Li3Ca2Sc3 (Amm2)

This crystal was built from Mg5Sc3 (Cmmm) by replacing Mg by Ca, then replacing 60% of the Ca by Li in an ordered pattern.

Method
Our DFT code relaxed the cell in PBEsol, with our DFT code's soft PAW datasets, plane waves to 420 eV, Gaussian smearing of 0.1 eV. A copy was also relaxed with the hybrid HSE06 (our DFT code) and r2SCAN (our DFT code).

Computing times, on virtual CPUs of a shared AMD EPYC server
Method | k-points | One run
PBEsol (our DFT code) | 6×6×7 | 52 s on 1 CPU
r2SCAN (our DFT code) | 6×6×7 | 61 s on 1 CPU
HSE12s (our DFT code) | 5×5×6 | 86 s on 4 CPUs
HSE06 (our DFT code) | 5×5×6 | 89 s on 4 CPUs
One run is the wall time to compute the 8-atom cell from scratch, at fixed geometry with those k-points, plus any analysis of its bands, orbitals and charges, which differs between methods.

A machine-learned potential finds that this structure, once disturbed, distorts and gains at least 86 meV per atom. HSE06 tends to make a metal's bands too wide and its moments too large, so a GGA is often nearer to measurement. The density of states is a broadened average over interpolated bands, and can be 20% or more from the value at the Fermi level itself.

Structure
The crystal is orthorhombic, Amm2 (No. 38), with a = 5.157 Å, b = 10.383 Å, c = 7.549 Å. Its sites are Ca 2a (0, 0, 0.535), 2b (1/2, 0, 0.254); Li 4d (0, 0.2382, 0.246), 2b (1/2, 0, 0.755); Sc 2a (0, 0, 0.993), 4e (1/2, 0.2677, 0.485).

Stability
At 0 K, PBEsol finds it unstable, with imaginary vibration at the zone centre (down to 26i cm⁻¹), though local-orbital LDA in the program SIESTA finds no imaginary vibration at the zone centre. In PBEsol it is unstable against its elements.

Properties
Method | Formation energy (eV/atom) | Volume per atom (Å³) | Bulk modulus (GPa) | Density of states within 0.4 eV of E_F (states/eV per atom)
PBEsol | 0.279 | 25.26 | n/a | 1.36
HSE06 | 0.308 | 26.63 | n/a | 0.96
r2SCAN | 0.288 | 26.43 | 26 | 1.26

It has no band gap in PBEsol, and the states at the Fermi level are mainly Sc d. It has none in HSE12s or HSE06 either. PBEsol in the program GPAW has no result, as it didn't converge within the allowed steps. The machine-learned potential PET-OMAD-S has no result, as its cell changes shape by over a third as it relaxes.